Relaxed structures: Mg2PN3

In Mg2PN3, one Mg atom in 12 was replaced by Nb, Pd or Ir. All runs used one cell of 36 atoms, in which the atoms and the lattice relaxed.

Nb substituting for Mg in Mg2PN3 (Cmc21), 1 in 12, spin-polarized, relaxed in HSE06:
36
Lattice="-4.9072 2.8202 -4.7067 4.9103 2.8271 -4.7058 -0.0044 -5.6504 -4.7081" pbc="T T T"
P 0.016 1.901 -11.865
Mg 1.621 -0.965 -11.798
Mg -1.573 -0.917 -11.709
N 0.04 3.439 -11.185
P -0.037 -1.902 -9.52
P 0.074 3.735 -9.525
Mg -3.297 -1.881 -9.45
Mg 3.314 -1.869 -9.356
Mg 1.606 0.893 -9.39
Mg -1.606 1.023 -9.412
N -1.387 -1.057 -9.244
N 1.356 -1.189 -9.124
N 0.051 2.212 -8.837
P 0.007 1.917 -7.18
P -0.079 -3.732 -7.15
Mg -1.624 -0.939 -7.117
Mg -3.295 1.882 -7.083
Mg 1.594 -0.946 -6.98
Mg 3.311 1.857 -7.038
N -1.366 1.114 -6.874
N 1.377 1.118 -6.862
N -3.532 -1.738 -6.822
N 3.541 -1.684 -6.831
N -0.063 -2.208 -6.468
N 0.011 3.438 -6.47
P -0.04 -1.942 -4.803
Mg -1.6 0.881 -4.772
Nb 1.622 1.026 -4.587
N 1.346 -1.177 -4.482
N -3.466 1.707 -4.509
N -1.397 -1.152 -4.442
N 3.654 1.739 -4.42
N 0.015 -3.469 -4.123
N -0.184 2.232 -4.095
N 1.359 1.16 -2.191
N -1.386 1.083 -2.043

Nb substituting for Mg in Mg2PN3 (Cmc21), 1 in 12, spin-polarized, relaxed in PBEsol:
36
Lattice="-4.9166 2.832 -4.7121 4.9162 2.8338 -4.7105 -0.0018 -5.6678 -4.7126" pbc="T T T"
P 0.017 1.902 -11.882
Mg 1.622 -0.967 -11.809
Mg -1.583 -0.924 -11.726
N 0.038 3.449 -11.204
Mg -3.298 -1.881 -9.458
P -0.03 -1.897 -9.531
P 0.068 3.744 -9.537
Mg 3.314 -1.88 -9.363
Mg 1.608 0.899 -9.411
Mg -1.607 1.03 -9.421
N -1.391 -1.055 -9.247
N 1.368 -1.173 -9.134
N 0.056 2.212 -8.847
P -0.073 -3.75 -7.159
P 0.003 1.923 -7.179
Mg -1.623 -0.938 -7.121
Mg -3.301 1.891 -7.084
Mg 1.599 -0.945 -6.986
Mg 3.313 1.858 -7.035
N -1.378 1.117 -6.874
N -3.529 -1.745 -6.833
N 3.543 -1.701 -6.845
N 1.378 1.122 -6.836
N -0.057 -2.211 -6.482
N 0.007 3.46 -6.485
P -0.043 -1.942 -4.809
Mg -1.602 0.886 -4.765
Nb 1.614 1.018 -4.589
N 1.351 -1.16 -4.488
N -3.478 1.725 -4.512
N -1.408 -1.152 -4.443
N 3.626 1.722 -4.435
N 0.022 -3.481 -4.137
N -0.159 2.235 -4.112
N 1.367 1.155 -2.192
N -1.394 1.083 -2.05

Nb substituting for Mg in Mg2PN3 (Cmc21), 1 in 12, spin-polarized, relaxed in r2SCAN:
36
Lattice="-4.9195 2.8217 -4.7123 4.9218 2.8295 -4.7101 -0.0056 -5.656 -4.7141" pbc="T T T"
P 0.014 1.9 -11.879
Mg 1.623 -0.969 -11.809
Mg -1.578 -0.92 -11.714
N 0.039 3.446 -11.201
Mg -3.307 -1.881 -9.456
P -0.038 -1.905 -9.531
P 0.077 3.741 -9.537
Mg 3.319 -1.87 -9.363
Mg 1.607 0.893 -9.397
Mg -1.612 1.029 -9.42
N -1.392 -1.057 -9.257
N 1.359 -1.193 -9.133
N 0.051 2.212 -8.852
P -0.083 -3.739 -7.159
P 0.005 1.915 -7.192
Mg -1.631 -0.941 -7.126
Mg -3.303 1.884 -7.089
Mg 1.596 -0.952 -6.984
Mg 3.317 1.856 -7.043
N -1.372 1.113 -6.883
N 1.378 1.114 -6.875
N -3.541 -1.742 -6.831
N 3.547 -1.687 -6.838
N -0.068 -2.208 -6.481
N 0.012 3.442 -6.481
P -0.047 -1.943 -4.811
Mg -1.607 0.884 -4.777
Nb 1.641 1.024 -4.593
N 1.345 -1.181 -4.488
N -3.471 1.71 -4.515
N -1.405 -1.15 -4.448
N 3.669 1.748 -4.419
N 0.012 -3.475 -4.132
N -0.186 2.228 -4.104
N 1.362 1.163 -2.188
N -1.391 1.081 -2.043

Nb substituting for Mg in Mg2PN3 (Cmc21), 1 in 12, spin-polarized, relaxed in r2SCAN+rVV10:
36
Lattice="-4.9142 2.8157 -4.6995 4.9172 2.8257 -4.6967 -0.0072 -5.6472 -4.7016" pbc="T T T"
Mg 1.621 -0.97 -11.773
P 0.014 1.895 -11.847
Mg -1.578 -0.919 -11.678
P -0.039 -1.903 -9.506
P 0.078 3.736 -9.511
Mg -3.303 -1.878 -9.427
Mg 1.605 0.889 -9.367
Mg -1.612 1.028 -9.391
Mg 3.316 -1.866 -9.333
N -1.391 -1.054 -9.232
N 1.36 -1.194 -9.108
N 0.051 2.206 -8.833
P 0.005 1.911 -7.174
P -0.085 -3.736 -7.14
Mg -1.632 -0.941 -7.103
Mg -3.3 1.882 -7.067
Mg 1.594 -0.953 -6.961
Mg 3.312 1.852 -7.021
N -1.373 1.11 -6.866
N 1.377 1.109 -6.859
N -3.537 -1.742 -6.813
N 3.541 -1.683 -6.819
N -0.07 -2.203 -6.468
N -4.877 0.616 -6.477
N 0.013 3.437 -6.467
P -0.048 -1.939 -4.799
Mg -1.607 0.881 -4.762
Nb 1.642 1.025 -4.58
N 1.342 -1.176 -4.478
N -3.465 1.708 -4.503
N -1.407 -1.149 -4.437
N 3.666 1.748 -4.405
N 0.012 -3.471 -4.124
N -0.187 2.221 -4.096
N 1.363 1.162 -2.18
N -1.391 1.076 -2.038

Pd substituting for Mg in Mg2PN3 (Cmc21), 1 in 12, relaxed in HSE06:
36
Lattice="-4.8775 2.8434 -4.6329 4.9039 2.8381 -4.6632 0.0179 -5.6982 -4.658" pbc="T T T"
Mg 1.655 -0.985 -11.696
P 0.035 1.877 -11.75
Mg -1.535 -0.929 -11.585
P -0.006 -1.889 -9.399
P 0.132 3.719 -9.423
Mg -3.282 -1.914 -9.32
Mg 1.664 0.884 -9.348
Mg -1.533 0.977 -9.258
Mg 3.231 -1.961 -9.239
N -1.388 -1.098 -9.14
N 1.336 -1.114 -8.968
N 0.154 2.195 -8.706
P -0.081 -3.754 -7.092
Mg -3.263 1.908 -7.073
Mg -1.602 -0.942 -7.036
P 0.056 1.952 -7.043
Mg 3.344 1.862 -6.91
N -3.494 -1.772 -6.782
Mg 1.602 -0.917 -6.766
N -1.315 1.124 -6.804
N 3.543 -1.725 -6.739
N 1.425 1.193 -6.577
N -0.079 -2.247 -6.419
N -4.813 0.573 -6.41
N 0.033 3.493 -6.395
P -0.015 -1.998 -4.753
Mg -1.555 0.861 -4.709
N 1.394 -1.307 -4.48
Pd 1.603 1.263 -4.473
N -3.421 1.713 -4.477
N -1.358 -1.173 -4.374
N 3.695 1.714 -4.409
N -0.041 -3.548 -4.112
N -0.189 2.259 -4.083
N 1.356 1.177 -2.275
N -1.383 1.081 -2.031

Pd substituting for Mg in Mg2PN3 (Cmc21), 1 in 12, relaxed in PBEsol:
36
Lattice="-4.8858 2.8516 -4.6378 4.915 2.845 -4.6717 0.0204 -5.717 -4.667" pbc="T T T"
P 0.039 1.875 -11.771
Mg 1.662 -0.992 -11.715
Mg -1.538 -0.939 -11.607
P 0.001 -1.892 -9.413
Mg 1.672 0.886 -9.364
P 0.139 3.727 -9.438
Mg -3.288 -1.923 -9.337
Mg -1.531 0.981 -9.273
Mg 3.229 -1.975 -9.249
N -1.393 -1.102 -9.155
N 1.345 -1.106 -8.976
N 0.16 2.193 -8.722
P -0.079 -3.769 -7.101
Mg -3.267 1.917 -7.083
P 0.058 1.954 -7.051
Mg -1.604 -0.946 -7.048
Mg 3.354 1.864 -6.912
N -3.494 -1.784 -6.794
N 3.546 -1.738 -6.755
Mg 1.606 -0.919 -6.777
N -1.322 1.123 -6.813
N 1.436 1.189 -6.585
N -0.077 -2.248 -6.435
N -4.818 0.575 -6.425
N 0.037 3.506 -6.408
P -0.015 -2 -4.76
Mg -1.548 0.86 -4.712
N 1.402 -1.298 -4.491
Pd 1.611 1.25 -4.48
N -3.419 1.721 -4.483
N -1.365 -1.173 -4.374
N 3.701 1.72 -4.419
N -0.04 -3.563 -4.128
N -0.182 2.262 -4.092
N 1.361 1.173 -2.271
N -1.391 1.081 -2.031

Pd substituting for Mg in Mg2PN3 (Cmc21), 1 in 12, relaxed in r2SCAN:
36
Lattice="-4.8862 2.8478 -4.6398 4.9121 2.8383 -4.672 0.0212 -5.7044 -4.6669" pbc="T T T"
P 0.035 1.874 -11.772
Mg 1.66 -0.989 -11.714
Mg -1.538 -0.935 -11.603
P -0.003 -1.889 -9.416
Mg 1.669 0.887 -9.361
P 0.139 3.723 -9.442
Mg 3.232 -1.967 -9.252
Mg -3.289 -1.915 -9.331
Mg -1.536 0.979 -9.274
N -1.39 -1.099 -9.156
N 1.34 -1.111 -8.984
N 0.152 2.193 -8.726
P -0.081 -3.76 -7.102
Mg -3.268 1.912 -7.085
P 0.055 1.951 -7.06
Mg -1.604 -0.945 -7.047
Mg 3.353 1.861 -6.921
N -3.498 -1.775 -6.795
N 3.548 -1.731 -6.752
Mg 1.605 -0.924 -6.779
N -1.319 1.123 -6.816
N 1.431 1.187 -6.61
N -0.078 -2.246 -6.432
N -4.82 0.578 -6.423
N 0.034 3.495 -6.407
P -0.014 -1.998 -4.762
Mg -1.551 0.863 -4.717
N 1.399 -1.309 -4.488
Pd 1.616 1.261 -4.487
N -3.419 1.715 -4.483
N -1.359 -1.17 -4.381
N 3.715 1.723 -4.414
N -0.043 -3.554 -4.121
N -0.193 2.262 -4.086
N 1.354 1.174 -2.261
N -1.39 1.082 -2.031

Pd substituting for Mg in Mg2PN3 (Cmc21), 1 in 12, relaxed in r2SCAN+rVV10:
36
Lattice="-4.8792 2.8435 -4.6273 4.9051 2.8334 -4.6599 0.0218 -5.6958 -4.6549" pbc="T T T"
Mg 1.658 -0.988 -11.681
P 0.035 1.871 -11.742
Mg -1.537 -0.935 -11.571
P -0.002 -1.886 -9.392
P 0.139 3.718 -9.418
Mg -3.283 -1.912 -9.306
Mg 1.667 0.885 -9.334
Mg 3.227 -1.965 -9.225
Mg -1.534 0.979 -9.248
N -1.388 -1.095 -9.134
N 1.341 -1.108 -8.961
N 0.151 2.188 -8.707
P -0.08 -3.754 -7.083
Mg -3.261 1.909 -7.058
Mg -1.602 -0.943 -7.026
P 0.054 1.946 -7.042
Mg 3.348 1.858 -6.898
N -3.492 -1.773 -6.777
Mg 1.604 -0.923 -6.765
N -1.319 1.12 -6.797
N 3.54 -1.73 -6.737
N 1.431 1.181 -6.594
N -0.076 -2.24 -6.418
N -4.813 0.578 -6.41
N 0.035 3.49 -6.394
P -0.014 -1.992 -4.75
Mg -1.549 0.861 -4.7
N 1.398 -1.301 -4.475
Pd 1.611 1.245 -4.476
N -3.412 1.714 -4.473
N -1.359 -1.167 -4.368
N 3.708 1.722 -4.404
N -0.041 -3.549 -4.115
N -0.192 2.258 -4.078
N 1.353 1.171 -2.253
N -1.39 1.08 -2.026

Ir substituting for Mg in Mg2PN3 (Cmc21), 1 in 12, spin-polarized, relaxed in HSE06:
36
Lattice="-4.8872 2.8379 -4.6516 4.891 2.7973 -4.68 0.0378 -5.663 -4.6825" pbc="T T T"
P 0.054 1.864 -11.803
Mg 1.658 -1.001 -11.728
Mg -1.538 -0.946 -11.674
P 0.118 3.675 -9.457
Mg -3.256 -1.901 -9.39
P -0.003 -1.89 -9.45
Mg 1.656 0.865 -9.375
Mg 3.266 -1.961 -9.265
Mg -1.549 0.994 -9.338
N -1.371 -1.075 -9.184
N 1.355 -1.139 -9.026
N 0.132 2.154 -8.745
P -0.074 -3.731 -7.101
Mg -1.597 -0.933 -7.088
Mg -3.263 1.916 -7.09
P 0.034 1.912 -7.08
Mg 1.61 -0.925 -6.859
Mg 3.32 1.82 -6.897
N -3.48 -1.754 -6.793
N 3.553 -1.728 -6.819
N -1.347 1.112 -6.822
N 1.396 1.144 -6.636
N -0.061 -2.211 -6.435
N -4.797 0.589 -6.432
N 0.006 3.45 -6.419
P -0.011 -1.943 -4.773
Mg -1.562 0.854 -4.727
N 1.398 -1.185 -4.51
Ir 1.545 1.138 -4.487
N -3.432 1.711 -4.468
N -1.357 -1.164 -4.362
N 3.659 1.641 -4.444
N 0.05 -3.488 -4.13
N -0.209 2.238 -4.072
N 1.34 1.167 -2.245
N -1.395 1.081 -2.001

Ir substituting for Mg in Mg2PN3 (Cmc21), 1 in 12, spin-polarized, relaxed in PBEsol:
36
Lattice="-4.8937 2.8621 -4.6564 4.8864 2.795 -4.689 0.055 -5.6919 -4.6935" pbc="T T T"
P 0.056 1.863 -11.828
Mg -1.541 -0.964 -11.711
Mg 1.662 -1.008 -11.749
P 0.015 -1.888 -9.469
P 0.112 3.683 -9.471
Mg -3.253 -1.907 -9.408
Mg 1.666 0.874 -9.397
Mg -1.537 0.988 -9.364
Mg 3.253 -1.998 -9.282
N -1.368 -1.081 -9.2
N 1.371 -1.12 -9.045
N 0.135 2.152 -8.759
P -0.064 -3.749 -7.107
Mg -1.585 -0.93 -7.103
Mg -3.263 1.93 -7.098
P 0.028 1.915 -7.083
Mg 1.621 -0.934 -6.881
Mg 3.319 1.817 -6.891
N -3.466 -1.755 -6.808
N 3.554 -1.765 -6.847
N -1.36 1.115 -6.822
N 1.392 1.133 -6.627
N -0.052 -2.215 -6.449
N -4.796 0.598 -6.447
N -0.002 3.467 -6.434
P 0.002 -1.946 -4.781
Mg -1.55 0.861 -4.72
N 1.431 -1.188 -4.526
Ir 1.504 1.107 -4.488
N 3.639 1.624 -4.466
N -3.431 1.733 -4.471
N -1.344 -1.159 -4.355
N 0.065 -3.505 -4.15
N -0.184 2.259 -4.077
N 1.331 1.155 -2.241
N -1.414 1.09 -2.006

Ir substituting for Mg in Mg2PN3 (Cmc21), 1 in 12, spin-polarized, relaxed in r2SCAN:
36
Lattice="-4.8972 2.8432 -4.6563 4.9006 2.7969 -4.6876 0.0425 -5.6712 -4.6907" pbc="T T T"
P 0.055 1.861 -11.821
Mg -1.54 -0.952 -11.688
Mg 1.665 -1.008 -11.746
P 0 -1.892 -9.464
P 0.128 3.678 -9.473
Mg -3.263 -1.902 -9.398
Mg 1.664 0.865 -9.387
Mg 3.266 -1.971 -9.275
Mg -1.548 0.993 -9.35
N -1.373 -1.079 -9.198
N 1.359 -1.137 -9.036
N 0.134 2.151 -8.763
P -0.076 -3.739 -7.109
Mg -1.6 -0.936 -7.099
Mg -3.267 1.923 -7.105
P 0.035 1.912 -7.093
Mg 1.614 -0.932 -6.863
Mg 3.331 1.818 -6.903
N -3.485 -1.758 -6.804
N 3.56 -1.736 -6.829
N -1.349 1.111 -6.834
N 1.404 1.143 -6.655
N -0.066 -2.212 -6.448
N -4.801 0.593 -6.445
N 0.006 3.454 -6.43
P -0.012 -1.947 -4.782
Mg -1.561 0.855 -4.735
N 1.406 -1.199 -4.521
Ir 1.561 1.157 -4.494
N -3.43 1.714 -4.473
N -1.357 -1.163 -4.366
N 3.68 1.643 -4.45
N 0.046 -3.498 -4.141
N -0.212 2.237 -4.077
N 1.339 1.17 -2.234
N -1.403 1.08 -2

Ir substituting for Mg in Mg2PN3 (Cmc21), 1 in 12, spin-polarized, relaxed in r2SCAN+rVV10:
36
Lattice="-4.8913 2.8385 -4.6439 4.8943 2.7922 -4.6749 0.0424 -5.6623 -4.6784" pbc="T T T"
P 0.054 1.857 -11.791
Mg -1.539 -0.951 -11.652
Mg 1.663 -1.008 -11.711
Mg -3.258 -1.899 -9.371
P 0.001 -1.889 -9.439
Mg 1.661 0.863 -9.358
P 0.128 3.672 -9.449
Mg -1.548 0.993 -9.322
Mg 3.263 -1.968 -9.247
N -1.372 -1.076 -9.175
N 1.359 -1.136 -9.012
N 0.134 2.146 -8.744
P -0.076 -3.734 -7.091
Mg -1.599 -0.934 -7.078
Mg -3.263 1.921 -7.08
P 0.035 1.908 -7.075
Mg 3.327 1.813 -6.883
N -3.48 -1.757 -6.787
N 3.553 -1.734 -6.812
Mg 1.612 -0.931 -6.845
N -1.35 1.108 -6.816
N 1.403 1.139 -6.64
N -0.066 -2.206 -6.435
N -4.795 0.594 -6.432
N 0.006 3.449 -6.416
P -0.013 -1.943 -4.77
Mg -1.561 0.853 -4.72
N 1.404 -1.193 -4.508
Ir 1.561 1.152 -4.482
N -3.424 1.713 -4.462
N -1.358 -1.16 -4.355
N 3.675 1.641 -4.436
N 0.046 -3.494 -4.134
N -0.213 2.231 -4.069
N 1.339 1.168 -2.226
N -1.403 1.076 -1.994
